Computed properties of NbMoS2Se2 (C2/m)

The starting structure is that of MoS2 (P6_3/mmc), with 1/2 of the S replaced by Se and 1/2 of the Mo replaced by Nb in one ordered arrangement.

Method
We optimised the atoms and lattice with plane-wave r2SCAN+D3(BJ) in our DFT code, keeping the symmetry. We then ran the hybrid HSE06+D3(BJ) (our DFT code) on the result. For comparison we relaxed it with rVV10 (our DFT code).

Computing times, on virtual CPUs of a shared AMD EPYC server
Method | k-points | One run
r2SCAN+D3(BJ) (our DFT code) | 9×6×9 | 2.1 min on 2 CPUs
r2SCAN+D3(BJ) (VASP) | 9×6×9 | not given
rVV10 (our DFT code) | 9×6×9 | 94 s on 2 CPUs
r2SCAN (our DFT code) | 9×6×9 | 67 s on 2 CPUs
MS1 (VASP) | 9×6×9 | not given
HSE06+D3(BJ) (our DFT code) | 9×6×9 | 68 s on 16 CPUs
HISS (our DFT code) | 9×6×9 | 76 s on 16 CPUs
One run is the wall time to compute the 12-atom cell from scratch, at fixed geometry with those k-points, plus any analysis of its bands, orbitals and charges, which differs between methods.

The formation energy's elemental references include the S8 molecule. HSE06+D3(BJ) tends to make a metal's bands too wide and its moments too large, so a GGA is often nearer to measurement. The density of states is a broadened average over interpolated bands, and can be 20% or more from the value at the Fermi level itself. The k-mesh alone can make changes of about 3% in the density of states, so its trend here is hardly resolved.

Structure
The crystal is monoclinic (C2/m). Its primitive cell in POSCAR format:
NbMoS2Se2
1.0
0 3.3271 0
-1.0447 0 5.6515
11.7292 -1.6635 5.6461
S Se Nb Mo
4 4 2 2
Direct
0.8148 0.5272 0.6297
0.5667 0.1211 0.1335
0.1852 0.4728 0.3703
0.4333 0.8789 0.8665
0.6919 0.9735 0.3838
0.9436 0.3751 0.8873
0.3081 0.0265 0.6162
0.0564 0.6249 0.1127
0.625 0.7083 0.25
0.375 0.2917 0.75
0.8747 0.782 0.7494
0.1253 0.218 0.2506

Properties
Property | Method and value
Formation energy (eV/atom) | r2SCAN+D3(BJ) gives −1.012, rVV10 gives −0.876
Volume per atom (Å³) | r2SCAN+D3(BJ) gives 20.01, rVV10 gives 20.76
Density of states within 0.4 eV of E_F (states/eV per atom) | r2SCAN+D3(BJ) gives 0.51, HSE06+D3(BJ) gives 0.36, rVV10 gives 0.58

It has no band gap in r2SCAN+D3(BJ), and the states at the Fermi level are mainly Mo d and Nb d. It has none in HSE06+D3(BJ) or HISS either.